Crystal record: BaCo2Cl6 (P-31m)

This crystal was modelled from BaCo2F6 (P-31m) by replacing F by Cl.

The geometry is from r2SCAN (VASP, 520 eV cutoff) under symmetry constraints. Values from PBEsol (GPAW) follow a separate relaxation.

Computing times, on virtual CPUs of a shared Intel Xeon server
Method | k-points | One run
r2SCAN (VASP) | 5×5×4 | not given
PBEsol (GPAW) | 5×5×4 | 2.2 min on 6 CPUs
TASK (GPAW) | 5×5×4 | 8.8 min on 4 CPUs
rSCAN (Quantum ESPRESSO) | 5×5×4 | not given
TASK (VASP) | 5×5×4 | not given
HSE12 (VASP) | 3×3×2 | not given
HSE06 (Quantum ESPRESSO) | 3×3×2 | not given
PBEsol+DMFT (w2dynamics) | 6×6×6 | not given
One run is the wall time to compute the 9-atom cell from scratch, at fixed geometry with those k-points, plus any analysis of its bands, orbitals and charges, which differs between methods. DMFT's k-points and times are for primitive cells, which can have fewer atoms, and one run covers its bands and all the iterations of its loop.

r2SCAN often misses the gap of magnetic compounds like this one. Optical values are for the mean permittivity over polarisations, from direct transitions, broadened by 0.1 eV or more, and lack excitons, local fields and phonons. They have a k-mesh of their own (8×8×6), which can leave them a few per cent off. In tests on transparent crystals, the index at 589 nm was typically 11% too high in PBEsol and 6% too high in r2SCAN. Where d or f shells are partly filled, semilocal DFT can put their empty levels several eV too low, or make an insulator a metal, and the spectrum is then far off. In tests on known crystals, the index and extinction at 193 nm were typically 0.1 off, and at times 0.6. The spins were started parallel, and another order may lie lower.

The crystal is trigonal (P-31m). Its primitive cell in extended XYZ format, in Å:
9
Lattice="6.387 0 0 -3.1935 5.5313 0 0 0 6.5543" pbc="T T T"
Cl 2.435 0 1.897
Cl 3.952 0 4.657
Cl -1.218 2.109 1.897
Cl -1.976 3.422 4.657
Cl 1.976 3.422 1.897
Cl 1.218 2.109 4.657
Co 0 3.688 3.277
Co 3.194 1.844 3.277
Ba 0 0 0

Ba has 6 Cl at 3.09 Å; Co has 6 Cl at 2.42 Å.

Property | Method and value
Formation energy (eV/atom) | r2SCAN gives −1.531, PBEsol gives −1.207
Spin moment per atom (μB) | r2SCAN gives 0.67, PBEsol gives 0.67
Volume per atom (Å³) | r2SCAN gives 25.73, PBEsol gives 24.77
Reflectance at 589 nm (%) | r2SCAN gives 11.2, PBEsol gives 12.2
Refractive index at 589 nm | r2SCAN gives 2.00, PBEsol gives 2.07
Extinction coefficient at 193 nm | r2SCAN gives 0.31, PBEsol gives 0.66

It has no band gap in r2SCAN. The hybrid HSE06 in the program VASP has no result, as it failed a test of convergence. Dynamical mean-field theory (PBEsol+DMFT in w2dynamics; U = 8.1 eV and J = 0.88 eV on Co d; a static U of 4 eV on Cl p) describes the paramagnet at 600 K. Such results depend on U and J, and a gap is typically 0.6 eV off. The paramagnet is an insulator, whose states are 75% Co d just below the gap and 96% just above. It has a gap of about 4.9 eV and unscreened d moments of up to 2.9 μB.